Relaxed structures: Sc2GaAl3N6

In Sc2GaAl3N6, every Al atom was replaced by B, Y or In. Each began in the structure of Sc2GaAl3N6, and the atoms and the lattice relaxed within its symmetry.

Sc2GaIn3N6 (Cm), relaxed in PBEsol (VASP):
{"group": "Cm", "cell": {"a": 14.017, "b": 3.223, "c": 6.374, "beta": 103.65}, "sites": [["Ga", "2a", 0.3318, 0, 0.1699], ["In", "2a", 0.1694, 0.5, 0.3347], ["In", "2a", 0.4961, 0.5, 0.9986], ["In", "2a", 0.4998, 0.5, 0.5012], ["N", "2a", 0.0006, 0.5, 0.7531], ["N", "2a", 0.17, 0, 0.5939], ["N", "2a", 0.1747, 0, 0.0836], ["N", "2a", 0.3292, 0.5, 0.9087], ["N", "2a", 0.3344, 0.5, 0.4038], ["N", "2a", 0.4917, 0, 0.2439], ["Sc", "2a", 0.1692, 0.5, 0.8399], ["Sc", "2a", 0.3331, 0, 0.6689]]}
